Crystal record: TaBiS5 (Pm)

This crystal was modelled from TaNbS5 (Pm; itself made from Ta2O5 by substitution) by replacing Nb by Bi.

The geometry is from PBE (VASP, 500 eV cutoff) under symmetry constraints. Single-point runs followed with the hybrid HSE06 (VASP).

Computing times, on virtual CPUs of a shared server
Method | k-points | One run
PBE (VASP) | 8×8×5 | 2.5 min on 6 CPUs
r2SCAN+rVV10 (VASP) | 8×8×5 | 4.3 min on 6 CPUs
HSE06 (VASP) | 4×4×3 | 6.5 min on 16 CPUs
One run is the wall time to compute the 7-atom cell from scratch, at fixed geometry with those k-points, plus any analysis of its bands, orbitals and charges, which differs between methods.

An atom moved by 2.8 Å as the cell relaxed, so its bonds may not be those that it was built with. The cell's proportions changed by 85% as it relaxed. A machine-learned potential finds that this structure, once disturbed, distorts and gains at least 92 meV per atom. The HSE06 k-mesh misses a band edge, which was reached by a step of 0.29 eV along the PBE bands. Spin-orbit coupling is left out of the properties listed below, though the crystal holds Bi. The formation energy's elemental references include the S8 molecule.

The crystal is monoclinic, Pm (No. 6), with a = 6.667 Å, b = 3.688 Å, c = 8.770 Å, β = 99.2°. Its sites are S 1b (0.734, 1/2, 0.305), 1b (0.277, 1/2, 0.534), 1a (0.210, 0, 0.155), 1a (0.721, 0, 0.945), 1a (0.101, 0, 0.511); Bi 1a (0.075, 0, 0.853); Ta 1a (0.882, 0, 0.198).

Property | Method and value
Band gap (eV) | PBE gives 0.17, HSE06 gives 0.09
Formation energy (eV/atom) | PBE gives −0.284
Volume per atom (Å³) | PBE gives 30.41

The PBE gap is so narrow that the bands may be crossed or inverted. With 10×10×6 k-points in place of 8×8×5, PBE gives a band gap of 0.04 eV. Local-orbital PBEsol in the program SIESTA disagrees on the volume per atom, giving 26.25 Å³. The machine-learned potential SevenNet-l3i5 has no result, as it relaxes the crystal to another structure.